Relaxed structures: MgCd3Hg2S6

A uniaxial stress strained MgCd3Hg2S6 along [11-20]. Positive strain is tensile. Indices refer to the conventional cell of the ordered crystal (P3m1). The atoms and the rest of the lattice relaxed, so that the only stress is the imposed one.

MgCd3Hg2S6 (P3m1), relaxed in BEEF-vdW (VASP):
{"group": "P3m1", "cell": {"a": 4.214, "c": 20.634}, "sites": [["Cd", "1b", "1/3", "2/3", 0.9952], ["Cd", "1c", "2/3", "1/3", 0.507], ["Cd", "1c", "2/3", "1/3", 0.8278], ["Hg", "1b", "1/3", "2/3", 0.338], ["Hg", "1c", "2/3", "1/3", 0.166], ["Mg", "1b", "1/3", "2/3", 0.6657], ["S", "1b", "1/3", "2/3", 0.1209], ["S", "1b", "1/3", "2/3", 0.4651], ["S", "1b", "1/3", "2/3", 0.7854], ["S", "1c", "2/3", "1/3", 0.2929], ["S", "1c", "2/3", "1/3", 0.6328], ["S", "1c", "2/3", "1/3", 0.9533]]}

MgCd3Hg2S6 (P3m1), relaxed in B3LYP (our DFT code):
{"group": "P3m1", "cell": {"a": 4.212, "c": 20.581}, "sites": [["Cd", "1b", "1/3", "2/3", 0.9956], ["Cd", "1c", "2/3", "1/3", 0.5061], ["Cd", "1c", "2/3", "1/3", 0.8281], ["Hg", "1b", "1/3", "2/3", 0.3372], ["Hg", "1c", "2/3", "1/3", 0.1659], ["Mg", "1b", "1/3", "2/3", 0.666], ["S", "1b", "1/3", "2/3", 0.1217], ["S", "1b", "1/3", "2/3", 0.4643], ["S", "1b", "1/3", "2/3", 0.7861], ["S", "1c", "2/3", "1/3", 0.293], ["S", "1c", "2/3", "1/3", 0.6321], ["S", "1c", "2/3", "1/3", 0.9539]]}

MgCd3Hg2S6 (P3m1), -0.8% uniaxial strain along [11-20], relaxed in HSE06 (our DFT code):
{"group": "Cm", "cell": {"a": 7.223, "b": 4.122, "c": 20.262, "beta": 90.0}, "sites": [["Cd", "2a", 0.1666, 0.5, 0.9966], ["Cd", "2a", 0.3333, 0, 0.505], ["Cd", "2a", 0.3334, 0, 0.8288], ["Hg", "2a", 0.1663, 0.5, 0.3363], ["Hg", "2a", 0.3338, 0, 0.1662], ["Mg", "2a", 0.1667, 0.5, 0.6656], ["S", "2a", 0.1649, 0.5, 0.463], ["S", "2a", 0.165, 0.5, 0.7867], ["S", "2a", 0.1651, 0.5, 0.1229], ["S", "2a", 0.3348, 0, 0.631], ["S", "2a", 0.335, 0, 0.9548], ["S", "2a", 0.335, 0, 0.2929]]}

MgCd3Hg2S6 (P3m1), -0.8% uniaxial strain along [11-20], relaxed in PBEsol (our DFT code):
{"group": "Cm", "cell": {"a": 7.165, "b": 4.088, "c": 20.088, "beta": 90.0}, "sites": [["Cd", "2a", 0.1666, 0.5, 0.9966], ["Cd", "2a", 0.3332, 0, 0.5049], ["Cd", "2a", 0.3334, 0, 0.8293], ["Hg", "2a", 0.1665, 0.5, 0.3363], ["Hg", "2a", 0.3337, 0, 0.166], ["Mg", "2a", 0.1668, 0.5, 0.6655], ["S", "2a", 0.1648, 0.5, 0.463], ["S", "2a", 0.1649, 0.5, 0.7875], ["S", "2a", 0.1649, 0.5, 0.1225], ["S", "2a", 0.335, 0, 0.6307], ["S", "2a", 0.3351, 0, 0.9551], ["S", "2a", 0.3352, 0, 0.2926]]}

MgCd3Hg2S6 (P3m1), -0.8% uniaxial strain along [11-20], relaxed in r2SCAN (our DFT code):
{"group": "Cm", "cell": {"a": 7.219, "b": 4.119, "c": 20.269, "beta": 90.0}, "sites": [["Cd", "2a", 0.1666, 0.5, 0.9963], ["Cd", "2a", 0.3333, 0, 0.5054], ["Cd", "2a", 0.3334, 0, 0.8288], ["Hg", "2a", 0.1664, 0.5, 0.3367], ["Hg", "2a", 0.3338, 0, 0.1662], ["Mg", "2a", 0.1667, 0.5, 0.6657], ["S", "2a", 0.1648, 0.5, 0.4635], ["S", "2a", 0.1649, 0.5, 0.7867], ["S", "2a", 0.165, 0.5, 0.1222], ["S", "2a", 0.3348, 0, 0.6313], ["S", "2a", 0.3351, 0, 0.9546], ["S", "2a", 0.3352, 0, 0.2927]]}

MgCd3Hg2S6 (P3m1), -0.8% uniaxial strain along [11-20], relaxed in BEEF-vdW (VASP):
{"group": "Cm", "cell": {"a": 7.325, "b": 4.18, "c": 20.671, "beta": 90.0}, "sites": [["Cd", "2a", 0.1667, 0.5, 0.9953], ["Cd", "2a", 0.3333, 0, 0.5072], ["Cd", "2a", 0.3334, 0, 0.8279], ["Hg", "2a", 0.1665, 0.5, 0.3382], ["Hg", "2a", 0.3338, 0, 0.1662], ["Mg", "2a", 0.1665, 0.5, 0.6658], ["S", "2a", 0.165, 0.5, 0.465], ["S", "2a", 0.165, 0.5, 0.7852], ["S", "2a", 0.1651, 0.5, 0.1207], ["S", "2a", 0.3345, 0, 0.6326], ["S", "2a", 0.335, 0, 0.9531], ["S", "2a", 0.3352, 0, 0.2928]]}

MgCd3Hg2S6 (P3m1), +0.8% uniaxial strain along [11-20], relaxed in HSE06 (our DFT code):
{"group": "Cm", "cell": {"a": 7.169, "b": 4.188, "c": 20.184, "beta": 90.0}, "sites": [["Cd", "2a", 0.1666, 0.5, 0.5048], ["Cd", "2a", 0.1667, 0.5, 0.8285], ["Cd", "2a", 0.3333, 0, 0.9963], ["Hg", "2a", 0.167, 0.5, 0.1658], ["Hg", "2a", 0.3331, 0, 0.336], ["Mg", "2a", 0.3334, 0, 0.6654], ["S", "2a", 0.1682, 0.5, 0.6314], ["S", "2a", 0.1684, 0.5, 0.9551], ["S", "2a", 0.1685, 0.5, 0.2932], ["S", "2a", 0.3315, 0, 0.4634], ["S", "2a", 0.3316, 0, 0.7871], ["S", "2a", 0.3317, 0, 0.1232]]}

MgCd3Hg2S6 (P3m1), +0.8% uniaxial strain along [11-20], relaxed in PBEsol (our DFT code):
{"group": "Cm", "cell": {"a": 7.109, "b": 4.154, "c": 20.008, "beta": 90.0}, "sites": [["Cd", "2a", 0.1665, 0.5, 0.5046], ["Cd", "2a", 0.1667, 0.5, 0.829], ["Cd", "2a", 0.3333, 0, 0.9962], ["Hg", "2a", 0.167, 0.5, 0.1656], ["Hg", "2a", 0.3332, 0, 0.3359], ["Mg", "2a", 0.3335, 0, 0.6653], ["S", "2a", 0.1684, 0.5, 0.631], ["S", "2a", 0.1685, 0.5, 0.9554], ["S", "2a", 0.1686, 0.5, 0.2929], ["S", "2a", 0.3313, 0, 0.4634], ["S", "2a", 0.3315, 0, 0.7879], ["S", "2a", 0.3315, 0, 0.1228]]}

MgCd3Hg2S6 (P3m1), +0.8% uniaxial strain along [11-20], relaxed in r2SCAN (our DFT code):
{"group": "Cm", "cell": {"a": 7.162, "b": 4.185, "c": 20.19, "beta": 90.0}, "sites": [["Cd", "2a", 0.1666, 0.5, 0.5051], ["Cd", "2a", 0.1667, 0.5, 0.8285], ["Cd", "2a", 0.3333, 0, 0.996], ["Hg", "2a", 0.167, 0.5, 0.1658], ["Hg", "2a", 0.3332, 0, 0.3363], ["Mg", "2a", 0.3334, 0, 0.6655], ["S", "2a", 0.1682, 0.5, 0.6316], ["S", "2a", 0.1685, 0.5, 0.9549], ["S", "2a", 0.1687, 0.5, 0.2931], ["S", "2a", 0.3314, 0, 0.4638], ["S", "2a", 0.3315, 0, 0.1225], ["S", "2a", 0.3315, 0, 0.787]]}

MgCd3Hg2S6 (P3m1), +0.8% uniaxial strain along [11-20], relaxed in BEEF-vdW (VASP):
{"group": "Cm", "cell": {"a": 7.271, "b": 4.248, "c": 20.595, "beta": 90.0}, "sites": [["Cd", "2a", 0.1666, 0.5, 0.8276], ["Cd", "2a", 0.1666, 0.5, 0.5069], ["Cd", "2a", 0.3334, 0, 0.995], ["Hg", "2a", 0.167, 0.5, 0.1658], ["Hg", "2a", 0.3333, 0, 0.3378], ["Mg", "2a", 0.3333, 0, 0.6656], ["S", "2a", 0.168, 0.5, 0.6329], ["S", "2a", 0.1685, 0.5, 0.9535], ["S", "2a", 0.1686, 0.5, 0.2931], ["S", "2a", 0.3315, 0, 0.7856], ["S", "2a", 0.3315, 0, 0.4653], ["S", "2a", 0.3316, 0, 0.1211]]}

MgCd3Hg2S6 (P3m1), +1.6% uniaxial strain along [11-20], relaxed in HSE06 (our DFT code):
{"group": "Cm", "cell": {"a": 7.142, "b": 4.221, "c": 20.144, "beta": 90.0}, "sites": [["Cd", "2a", 0.1665, 0.5, 0.5046], ["Cd", "2a", 0.1668, 0.5, 0.8283], ["Cd", "2a", 0.3333, 0, 0.9961], ["Hg", "2a", 0.1673, 0.5, 0.1656], ["Hg", "2a", 0.3331, 0, 0.3358], ["Mg", "2a", 0.3335, 0, 0.6653], ["S", "2a", 0.1697, 0.5, 0.6315], ["S", "2a", 0.1701, 0.5, 0.9552], ["S", "2a", 0.1703, 0.5, 0.2934], ["S", "2a", 0.3297, 0, 0.4636], ["S", "2a", 0.3299, 0, 0.7872], ["S", "2a", 0.33, 0, 0.1233]]}

MgCd3Hg2S6 (P3m1), +1.6% uniaxial strain along [11-20], relaxed in PBEsol (our DFT code):
{"group": "Cm", "cell": {"a": 7.081, "b": 4.187, "c": 19.968, "beta": 90.01}, "sites": [["Cd", "2a", 0.1662, 0.5, 0.5045], ["Cd", "2a", 0.1666, 0.5, 0.8288], ["Cd", "2a", 0.3334, 0, 0.996], ["Hg", "2a", 0.1671, 0.5, 0.1653], ["Hg", "2a", 0.3334, 0, 0.3357], ["Mg", "2a", 0.3336, 0, 0.6652], ["S", "2a", 0.1702, 0.5, 0.6312], ["S", "2a", 0.1704, 0.5, 0.9556], ["S", "2a", 0.1708, 0.5, 0.2931], ["S", "2a", 0.3292, 0, 0.4636], ["S", "2a", 0.3295, 0, 0.788], ["S", "2a", 0.3296, 0, 0.123]]}

MgCd3Hg2S6 (P3m1), +1.6% uniaxial strain along [11-20], relaxed in r2SCAN (our DFT code):
{"group": "Cm", "cell": {"a": 7.133, "b": 4.218, "c": 20.15, "beta": 90.0}, "sites": [["Cd", "2a", 0.1663, 0.5, 0.5049], ["Cd", "2a", 0.1667, 0.5, 0.8283], ["Cd", "2a", 0.3334, 0, 0.9958], ["Hg", "2a", 0.1672, 0.5, 0.1656], ["Hg", "2a", 0.3333, 0, 0.3361], ["Mg", "2a", 0.3334, 0, 0.6654], ["S", "2a", 0.1698, 0.5, 0.6318], ["S", "2a", 0.1704, 0.5, 0.955], ["S", "2a", 0.1709, 0.5, 0.2932], ["S", "2a", 0.3293, 0, 0.464], ["S", "2a", 0.3296, 0, 0.1227], ["S", "2a", 0.3296, 0, 0.7872]]}

MgCd3Hg2S6 (P3m1), +1.6% uniaxial strain along [11-20], relaxed in BEEF-vdW (VASP):
{"group": "Cm", "cell": {"a": 7.243, "b": 4.281, "c": 20.556, "beta": 90.01}, "sites": [["Cd", "2a", 0.1663, 0.5, 0.5067], ["Cd", "2a", 0.1665, 0.5, 0.8275], ["Cd", "2a", 0.3337, 0, 0.9948], ["Hg", "2a", 0.1672, 0.5, 0.1656], ["Hg", "2a", 0.3335, 0, 0.3376], ["Mg", "2a", 0.3332, 0, 0.6656], ["S", "2a", 0.1693, 0.5, 0.633], ["S", "2a", 0.1705, 0.5, 0.9536], ["S", "2a", 0.1708, 0.5, 0.2932], ["S", "2a", 0.3295, 0, 0.4654], ["S", "2a", 0.3296, 0, 0.7857], ["S", "2a", 0.3299, 0, 0.1212]]}

MgCd3Hg2S6 (P3m1), +1.6% uniaxial strain along [11-20], relaxed in B3LYP (our DFT code):
{"group": "Cm", "cell": {"a": 7.243, "b": 4.279, "c": 20.507, "beta": 90.0}, "sites": [["Cd", "2a", 0.1664, 0.5, 0.4941], ["Cd", "2a", 0.1667, 0.5, 0.1722], ["Cd", "2a", 0.3333, 0, 0.0047], ["Hg", "2a", 0.1672, 0.5, 0.8345], ["Hg", "2a", 0.3332, 0, 0.6632], ["Mg", "2a", 0.3336, 0, 0.3342], ["S", "2a", 0.1695, 0.5, 0.3677], ["S", "2a", 0.1699, 0.5, 0.0458], ["S", "2a", 0.1702, 0.5, 0.7067], ["S", "2a", 0.3298, 0, 0.5353], ["S", "2a", 0.3301, 0, 0.2136], ["S", "2a", 0.3301, 0, 0.878]]}

MgCd3Hg2S6 (P3m1), +1.6% uniaxial strain along [11-20], other dimensions held, relaxed in HSE06 (our DFT code):
{"group": "Cm", "cell": {"a": 7.196, "b": 4.221, "c": 20.223, "beta": 90.0}, "sites": [["Cd", "2a", 0.1666, 0.5, 0.5045], ["Cd", "2a", 0.1667, 0.5, 0.8284], ["Cd", "2a", 0.3333, 0, 0.9962], ["Hg", "2a", 0.1671, 0.5, 0.1656], ["Hg", "2a", 0.3332, 0, 0.3357], ["Mg", "2a", 0.3334, 0, 0.6654], ["S", "2a", 0.1686, 0.5, 0.6314], ["S", "2a", 0.1689, 0.5, 0.9553], ["S", "2a", 0.1691, 0.5, 0.2934], ["S", "2a", 0.3309, 0, 0.4635], ["S", "2a", 0.3311, 0, 0.7873], ["S", "2a", 0.3311, 0, 0.1234]]}

MgCd3Hg2S6 (P3m1), +1.6% uniaxial strain along [11-20], other dimensions held, relaxed in PBEsol (our DFT code):
{"group": "Cm", "cell": {"a": 7.137, "b": 4.187, "c": 20.048, "beta": 90.0}, "sites": [["Cd", "2a", 0.1664, 0.5, 0.5043], ["Cd", "2a", 0.1666, 0.5, 0.8289], ["Cd", "2a", 0.3333, 0, 0.9961], ["Hg", "2a", 0.167, 0.5, 0.1653], ["Hg", "2a", 0.3333, 0, 0.3357], ["Mg", "2a", 0.3335, 0, 0.6652], ["S", "2a", 0.1689, 0.5, 0.6311], ["S", "2a", 0.169, 0.5, 0.9556], ["S", "2a", 0.1693, 0.5, 0.2931], ["S", "2a", 0.3307, 0, 0.4635], ["S", "2a", 0.3309, 0, 0.7881], ["S", "2a", 0.331, 0, 0.123]]}

MgCd3Hg2S6 (P3m1), +1.6% uniaxial strain along [11-20], other dimensions held, relaxed in r2SCAN (our DFT code):
{"group": "Cm", "cell": {"a": 7.191, "b": 4.218, "c": 20.231, "beta": 90.0}, "sites": [["Cd", "2a", 0.1665, 0.5, 0.5048], ["Cd", "2a", 0.1667, 0.5, 0.8284], ["Cd", "2a", 0.3333, 0, 0.9958], ["Hg", "2a", 0.1671, 0.5, 0.1656], ["Hg", "2a", 0.3333, 0, 0.3361], ["Mg", "2a", 0.3334, 0, 0.6654], ["S", "2a", 0.1686, 0.5, 0.6316], ["S", "2a", 0.1691, 0.5, 0.9551], ["S", "2a", 0.1693, 0.5, 0.2932], ["S", "2a", 0.3308, 0, 0.4639], ["S", "2a", 0.331, 0, 0.1227], ["S", "2a", 0.331, 0, 0.7873]]}

MgCd3Hg2S6 (P3m1), +1.6% uniaxial strain along [11-20], other dimensions held, relaxed in BEEF-vdW (VASP):
{"group": "Cm", "cell": {"a": 7.299, "b": 4.281, "c": 20.632, "beta": 90.0}, "sites": [["Cd", "2a", 0.1665, 0.5, 0.5067], ["Cd", "2a", 0.1665, 0.5, 0.8275], ["Cd", "2a", 0.3336, 0, 0.9948], ["Hg", "2a", 0.1671, 0.5, 0.1656], ["Hg", "2a", 0.3334, 0, 0.3375], ["Mg", "2a", 0.3332, 0, 0.6656], ["S", "2a", 0.1683, 0.5, 0.633], ["S", "2a", 0.1692, 0.5, 0.9536], ["S", "2a", 0.1693, 0.5, 0.2932], ["S", "2a", 0.3309, 0, 0.4654], ["S", "2a", 0.3309, 0, 0.7858], ["S", "2a", 0.3311, 0, 0.1212]]}
